Crystal record: Ir2GaGe (P21/c)

This crystal was built from IrSi (Pnma) by replacing Si by Ga, then making a 2 + 2 superlattice of Ga and Ge (010) planes.

r2SCAN: meta-GGA DFT (VASP), gave the structure
PBEsol: plane-wave DFT (VASP), relaxed for itself
PET-OMat-S: machine-learned potential, relaxed for itself

Computing times, on virtual CPUs of a shared Intel Xeon server
Method | k-points | One run
r2SCAN (VASP) | 6×5×5 | not given
r2SCAN (GPAW) | 6×5×5 | 6.5 min on 8 CPUs
PBEsol (VASP) | 6×5×5 | not given
MS-B86bl (VASP) | 6×5×5 | not given
PET-OMat-S | n/a | under 1 s on 1 CPU
One run is the wall time to compute the 16-atom cell from scratch, at fixed geometry with those k-points, plus any analysis of its bands, orbitals and charges, which differs between methods.

The density of states is a broadened average over interpolated bands, and can be 20% or more from the value at the Fermi level itself.

The crystal is monoclinic, P21/c (No. 14), with a = 6.107 Å, b = 6.676 Å, c = 5.899 Å, β = 90.0°. Its sites are Ge 4e (0.129, 0.948, 0.303); Ga 4e (0.379, 0.449, 0.194); Ir 4e (0.121, 0.292, 0.493), 4e (0.370, 0.795, 0.005).

At 0 K, PET-OMat-S finds no imaginary vibration at the zone centre.

Property | Method and value
Formation energy (eV/atom) | r2SCAN gives −0.363, PBEsol gives −0.322, PET-OMat-S gives −0.294
Volume per atom (Å³) | r2SCAN gives 15.03, PBEsol gives 14.82, PET-OMat-S gives 15.51
Bulk modulus (GPa) | PET-OMat-S gives 172
Density of states within 0.4 eV of E_F (states/eV per atom) | r2SCAN gives 0.27, PBEsol gives 0.31

It has no band gap in r2SCAN, and the states at the Fermi level are mainly Ir d.